Relaxed structures: Sc3GaN4

Films of Sc3GaN4 with (100) faces were cut to different thicknesses. Each has the bulk's composition, and bare surfaces. The in-plane lattice was held at the bulk's, and all atoms relaxed.

Sc3GaN4 (I4/mmm), relaxed in PBE:
{"group": "I4/mmm", "cell": {"a": 4.48, "c": 8.883}, "sites": [["Ga", "2b", 0, 0, 0.5], ["N", "4c", 0, 0.5, 0], ["N", "4e", 0, 0, 0.2514], ["Sc", "2a", 0, 0, 0], ["Sc", "4d", 0, 0.5, 0.25]]}

The (100) surface of Sc3GaN4 (I4/mmm), 4.5 Å film, relaxed in PBE:
16
Lattice="8.8833 0 0 0 4.4799 0 0 0 15.2399" pbc="T T F"
N 4.442 0 6.336
Sc 2.159 0 6.52
Sc 6.724 0 6.52
Sc 4.442 2.24 6.462
N 2.153 2.24 6.574
N 6.73 2.24 6.574
N 0 0 6.678
Ga 0 2.24 6.831
Ga 4.442 0 8.409
N 4.442 2.24 8.562
N 2.288 0 8.666
N 6.595 0 8.666
Sc 2.283 2.24 8.72
Sc 6.6 2.24 8.72
Sc 0 0 8.778
N 0 2.24 8.904

The (100) surface of Sc3GaN4 (I4/mmm), 6.7 Å film, relaxed in PBE:
24
Lattice="8.8833 0 0 0 4.4799 0 0 0 17.4798" pbc="T T F"
N 0 0 6.534
Sc 2.19 0 6.53
Sc 6.694 0 6.53
N 2.196 2.24 6.526
N 6.687 2.24 6.526
N 4.442 0 6.562
Sc 4.442 2.24 6.588
Ga 0 2.24 6.654
Sc 0 0 8.74
N 2.201 0 8.74
Ga 4.442 0 8.74
N 6.682 0 8.74
N 0 2.24 8.74
Sc 2.205 2.24 8.74
N 4.442 2.24 8.74
Sc 6.678 2.24 8.74
Ga 0 2.24 10.826
N 0 0 10.946
Sc 2.19 0 10.95
N 4.442 0 10.918
Sc 6.694 0 10.95
Sc 4.442 2.24 10.892
N 2.196 2.24 10.954
N 6.687 2.24 10.954

The (100) surface of Sc3GaN4 (I4/mmm), 9.0 Å film, relaxed in PBE:
32
Lattice="8.8833 0 0 0 4.4799 0 0 0 19.7198" pbc="T T F"
Sc 2.166 0 6.524
N 4.442 0 6.509
Sc 6.718 0 6.524
N 2.176 2.24 6.538
N 6.708 2.24 6.538
N 0 0 6.575
Sc 4.442 2.24 6.56
Ga 0 2.24 6.707
Ga 4.442 0 8.626
N 2.214 0 8.716
N 6.67 0 8.716
Sc 2.206 2.24 8.746
N 4.442 2.24 8.691
Sc 6.678 2.24 8.746
Sc 0 0 8.779
N 0 2.24 8.819
N 4.442 0 10.901
Sc 4.442 2.24 10.941
N 0 0 11.028
Sc 2.236 0 10.974
Sc 6.647 0 10.974
N 2.228 2.24 11.004
N 6.655 2.24 11.004
Ga 0 2.24 11.094
Ga 4.442 0 13.012
N 4.442 2.24 13.145
Sc 0 0 13.16
N 2.266 0 13.182
N 6.617 0 13.182
N 0 2.24 13.211
Sc 2.276 2.24 13.196
Sc 6.607 2.24 13.196

The (100) surface of Sc3GaN4 (I4/mmm), 11.2 Å film, relaxed in PBE:
40
Lattice="8.8833 0 0 0 4.4799 0 0 0 21.9597" pbc="T T F"
Sc 2.17 0 6.523
N 4.442 0 6.513
Sc 6.713 0 6.523
N 2.179 2.24 6.535
N 6.705 2.24 6.535
N 0 0 6.566
Sc 4.442 2.24 6.562
Ga 0 2.24 6.697
Ga 4.442 0 8.639
N 2.225 0 8.72
N 6.658 0 8.72
Sc 2.221 2.24 8.745
N 4.442 2.24 8.706
Sc 6.662 2.24 8.745
Sc 0 0 8.775
N 0 2.24 8.809
N 0 0 10.98
Sc 2.251 0 10.98
N 4.442 0 10.98
Sc 6.632 0 10.98
Ga 0 2.24 10.98
N 2.233 2.24 10.98
Sc 4.442 2.24 10.98
N 6.651 2.24 10.98
Sc 0 0 13.185
N 2.225 0 13.239
N 6.658 0 13.239
N 0 2.24 13.151
Sc 2.221 2.24 13.214
Sc 6.662 2.24 13.214
Ga 4.442 0 13.32
N 4.442 2.24 13.254
Ga 0 2.24 15.263
N 0 0 15.394
Sc 2.17 0 15.437
N 4.442 0 15.447
Sc 6.713 0 15.437
N 2.179 2.24 15.425
Sc 4.442 2.24 15.397
N 6.705 2.24 15.425
